Computed properties of Ca4Zn4As3PH4 (Cm)

Ca4Zn4As3PH4 was built from CaCdPH (P63mc) by replacing Cd by Zn, then replacing 75% of the P by As in an ordered pattern.

Method
Structure relaxed by r2SCAN in the program VASP. Also run on that structure: G0W0@PBEsol (VASP).

Computing times, on virtual CPUs of a shared Intel Xeon server
Method | k-points | One run
r2SCAN (VASP) | 6×6×6 | not given
r2SCAN (GPAW) | 6×6×6 | 18 min on 8 CPUs
HSE06 (VASP) | 4×4×4 | not given
G0W0@PBEsol (VASP) | 2×2×2 | not given
evGW0@r2SCAN (VASP) | 2×2×2 | not given
One run is the wall time to compute the 16-atom cell from scratch, at fixed geometry with those k-points, plus any analysis of its bands, orbitals and charges, which differs between methods.

The G0W0@PBEsol gap is rough, as its basis and k-mesh aren't fully converged. The formation energy's elemental references include orthorhombic P.

Properties
Method | Band gap (eV) | Formation energy (eV/atom) | Volume per atom (Å³) | Harmonic-mean hole mass (m_e)
r2SCAN | 1.26 | −0.812 | 17.56 | 0.40
G0W0@PBEsol | 1.66 | n/a | n/a | n/a

In r2SCAN the gap is indirect; the valence edge is mainly As p and H s. The self-consistent evGW0@r2SCAN in the program VASP gives a band gap of 1.97 eV. PBEsol in the program GPAW disagrees on the band gap, giving 0.77 eV.

Stability
At 0 K, the machine-learned potential PET-OMat-S finds no imaginary vibration in a supercell of 32 atoms.

Structure
data_Ca4Zn4As3PH4
_symmetry_space_group_name_H-M 'Cm'
_symmetry_Int_Tables_number 8
_cell_length_a 20.653
_cell_length_b 4.09
_cell_length_c 7.084
_cell_angle_alpha 90
_cell_angle_beta 110.05
_cell_angle_gamma 90
loop_
_atom_site_label
_atom_site_fract_x
_atom_site_fract_y
_atom_site_fract_z
H1 0.0341 0 0.036
H2 0.5339 0 0.5321
H3 0.2854 0 0.2818
H4 0.7861 0 0.7905
As1 0.1585 0 0.4915
As2 0.6579 0 0.9904
As3 0.908 0 0.5753
P1 0.4074 0 0.0741
Ca1 0 0 0.3313
Ca2 0.5004 0 0.8368
Ca3 0.7518 0 0.4183
Ca4 0.2523 0 0.9186
Zn1 0.1209 0 0.1205
Zn2 0.6203 0 0.6193
Zn3 0.3721 0 0.3647
Zn4 0.8729 0 0.8808